Relaxed structures: AgTlSe2

In AgTlSe2, every Ag atom was replaced by Na or Au. Each began in the structure of AgTlSe2, and the atoms and the lattice relaxed within its symmetry.

AgTlSe2 (I-4m2), unstable to distortion according to a learned potential, relaxed in LDA (VASP):
{"group": "I-4m2", "cell": {"a": 3.5, "c": 15.059}, "sites": [["Ag", "2d", 0, 0.5, 0.75], ["Se", "4e", 0, 0, 0.3717], ["Tl", "2a", 0, 0, 0]]}

AgTlSe2 (I-4m2), unstable to distortion according to a learned potential, relaxed in r2SCAN+D4 (VASP):
{"group": "I-4m2", "cell": {"a": 3.604, "c": 15.234}, "sites": [["Ag", "2d", 0, 0.5, 0.75], ["Se", "4e", 0, 0, 0.3705], ["Tl", "2a", 0, 0, 0]]}

NaTlSe2 (I-4m2), unstable to distortion according to a learned potential, relaxed in PBEsol (Quantum ESPRESSO):
{"group": "I-4m2", "cell": {"a": 3.239, "c": 19.035}, "sites": [["Na", "2d", 0, 0.5, 0.75], ["Se", "4e", 0, 0, 0.3728], ["Tl", "2a", 0, 0, 0]]}

NaTlSe2 (I-4m2), unstable to distortion according to a learned potential, relaxed in LDA (VASP):
{"group": "I-4m2", "cell": {"a": 3.194, "c": 18.836}, "sites": [["Na", "2d", 0, 0.5, 0.75], ["Se", "4e", 0, 0, 0.3722], ["Tl", "2a", 0, 0, 0]]}

NaTlSe2 (I-4m2), unstable to distortion according to a learned potential, relaxed in r2SCAN+D4 (VASP):
{"group": "I-4m2", "cell": {"a": 3.306, "c": 18.936}, "sites": [["Na", "2d", 0, 0.5, 0.75], ["Se", "4e", 0, 0, 0.3711], ["Tl", "2a", 0, 0, 0]]}

AuTlSe2 (I-4m2), relaxed in PBEsol (Quantum ESPRESSO):
{"group": "I-4m2", "cell": {"a": 3.657, "c": 14.584}, "sites": [["Au", "2d", 0, 0.5, 0.75], ["Se", "4e", 0, 0, 0.368], ["Tl", "2a", 0, 0, 0]]}

AuTlSe2 (I-4m2), relaxed in LDA (VASP):
{"group": "I-4m2", "cell": {"a": 3.592, "c": 14.606}, "sites": [["Au", "2d", 0, 0.5, 0.75], ["Se", "4e", 0, 0, 0.3691], ["Tl", "2a", 0, 0, 0]]}

AuTlSe2 (I-4m2), relaxed in r2SCAN+D4 (VASP):
{"group": "I-4m2", "cell": {"a": 3.738, "c": 14.524}, "sites": [["Au", "2d", 0, 0.5, 0.75], ["Se", "4e", 0, 0, 0.3658], ["Tl", "2a", 0, 0, 0]]}

AuTlSe2 (I-4m2), held on the lattice of AgTlSe2, relaxed in r2SCAN (VASP):
{"group": "I-4m2", "cell": {"a": 3.636, "c": 15.284}, "sites": [["Au", "2d", 0, 0.5, 0.75], ["Se", "4e", 0, 0, 0.3645], ["Tl", "2a", 0, 0, 0]]}

AuTlSe2 (I-4m2), held on the lattice of AgTlSe2, relaxed in PBEsol (Quantum ESPRESSO):
{"group": "I-4m2", "cell": {"a": 3.537, "c": 15.217}, "sites": [["Au", "2d", 0, 0.5, 0.75], ["Se", "4e", 0, 0, 0.3677], ["Tl", "2a", 0, 0, 0]]}

AuTlSe2 (I-4m2), held on the lattice of AgTlSe2, relaxed in LDA (VASP):
{"group": "I-4m2", "cell": {"a": 3.5, "c": 15.06}, "sites": [["Au", "2d", 0, 0.5, 0.75], ["Se", "4e", 0, 0, 0.369], ["Tl", "2a", 0, 0, 0]]}

AuTlSe2 (I-4m2), held on the lattice of AgTlSe2, relaxed in r2SCAN+D4 (VASP):
{"group": "I-4m2", "cell": {"a": 3.604, "c": 15.233}, "sites": [["Au", "2d", 0, 0.5, 0.75], ["Se", "4e", 0, 0, 0.3656], ["Tl", "2a", 0, 0, 0]]}
